Au2HgSiSe4 (Pmn21)

This crystal was modelled from Cu2HgSiSe4 (Pmn21) by replacing Cu by Au.

Method
Structure relaxed by r2SCAN in the program VASP. Also run on that structure: the hybrid HSE06 (VASP). Relaxed separately: PBEsol (VASP).

Computing times, on virtual CPUs of a shared AMD EPYC server
Method | k-points | One run
r2SCAN (VASP) | 3×3×4 | 3.7 min on 8 CPUs
PBEsol (VASP) | 3×3×4 | 3.7 min on 2 CPUs
TPSS (VASP) | 3×3×4 | 13 min on 4 CPUs
r2SCANh (VASP) | 2×2×2 | 4.2 min on 16 CPUs
HSE06 (VASP) | 2×2×2 | 4.4 min on 16 CPUs
One run is the wall time to compute the 16-atom cell from scratch, at fixed geometry with those k-points, plus any analysis of its bands, orbitals and charges, which differs between methods.

Spin-orbit coupling is left out of the properties listed below, though the crystal holds Hg. Optical values are for the mean permittivity over polarisations, from direct transitions, broadened by 0.1 eV or more, and lack excitons, local fields and phonons. They have a k-mesh of their own (4×4×6), which can leave them a few per cent off. For HSE06 they come from the transitions of r2SCAN, all moved by the difference between the direct gaps, which can jump by a few tenths of an eV where that gap changes its k-point or its bands. The onset of absorption is not the band gap. In tests on known crystals, it was typically 23% too low in PBEsol and 8% too low in r2SCAN, but 9% too high with the hybrid HSE06. In tests on transparent crystals, the index at 589 nm was typically 11% too high in PBEsol and 6% too high in r2SCAN, and 3 or 4% off with the hybrid HSE06.

Structure
The crystal is orthorhombic (Pmn21). Its primitive cell in extended XYZ format, in Å:
16
Lattice="8.0428 0 0 0 7.4561 0 0 0 6.9577" pbc="T T T"
Si 0 5.138 3.568
Si 4.021 2.318 0.089
Au 2.397 5.511 6.505
Au 1.624 1.945 3.027
Au 5.646 5.511 6.505
Au 6.419 1.945 3.027
Se 0 5.298 1.289
Se 4.021 2.158 4.768
Se 0 3.049 4.561
Se 4.021 4.407 1.082
Se 1.829 6.362 4.268
Se 2.192 1.094 0.789
Se 6.214 6.362 4.268
Se 5.85 1.094 0.789
Hg 0 2.766 0.614
Hg 4.021 4.69 4.093

Si has 4 Se at 2.28 to 2.31 Å.

Properties
Property | r2SCAN | HSE06 | PBEsol
Band gap (eV) | 0.81 | 1.35 | 0.37
Formation energy (eV/atom) | −0.203 | n/a | −0.133
Volume per atom (Å³) | 26.08 | n/a | 24.63
Onset of strong absorption (10 per μm), in eV | 2.09 | 2.65 | 1.69
Reflectance at 589 nm (%) | 35.4 | 26.6 | 40.7
Refractive index at 589 nm | 3.86 | 3.13 | 4.00

In r2SCAN the gap is indirect; the valence edge is mainly Se p and Au d; the conduction edge is mainly Se p, Hg s and Au d.

Stability
At 0 K, the machine-learned potential PET-OMAD-S finds no imaginary vibration in a supercell of 32 atoms.